Monoclinic Cu2Nb4O11 from first principles

This crystal was derived from Li2Nb4O11 (C2/m) by replacing Li by Cu.

We optimised the atoms and lattice with plane-wave PBEsol, keeping the symmetry. We then ran the hybrid PBE0 on the result. For comparison we relaxed it with the machine-learned potential SevenNet-0+D3(BJ).

Computing times, on virtual CPUs of a shared Intel Xeon (Granite Rapids) server
Method | k-points | One run
PBEsol | 6×6×6 | 2.9 min on 2 CPUs
r2SCAN+rVV10 | 6×6×6 | 3.4 min on 2 CPUs
PBE0 | 3×3×3 | 4.7 min on 2 CPUs
SevenNet-0+D3(BJ) | n/a | under 1 s on 1 CPU
One run is the wall time to compute the 17-atom cell from scratch, at fixed geometry with those k-points, plus any analysis of its bands, orbitals and charges, which differs between methods.

An atom moved by 2.8 Å as the cell relaxed, so its bonds may not be those that it was built with. The cell's proportions changed by 95% as it relaxed.

The crystal is monoclinic (C2/m). Its primitive cell in POSCAR format:
Cu2Nb4O11
1.0
0 -3.7186 0
-10.5966 1.8593 -1.807
-4.4687 1.8593 -6.6653
Cu O Nb
2 11 4
Direct
0.9218 0.3881 0.4555
0.0782 0.6119 0.5445
0.1978 0.9331 0.4624
0.3784 0.919 0.8379
0.0523 0.3527 0.7518
0.2189 0.2735 0.1643
0.6009 0.6709 0.5308
0.3991 0.3291 0.4692
0.7811 0.7265 0.8357
0 0 0
0.9477 0.6473 0.2482
0.6216 0.081 0.1621
0.8022 0.0669 0.5376
0.0997 0.155 0.0443
0.6864 0.8407 0.5321
0.3136 0.1593 0.4679
0.9003 0.845 0.9557

Band gap (eV): PBEsol gives 0.52, PBE0 gives 2.39
Formation energy (eV/atom): PBEsol gives −2.228, SevenNet-0+D3(BJ) gives −2.075
Volume per atom (Å³): PBEsol gives 13.68, SevenNet-0+D3(BJ) gives 14.11
Bulk modulus (GPa): SevenNet-0+D3(BJ) gives 76

In PBEsol the gap is nearly direct; the valence edge is mainly Cu d; the conduction edge is mainly Nb d.

At 0 K, PBEsol finds it unstable, with imaginary vibration at the zone centre (down to 38i cm⁻¹).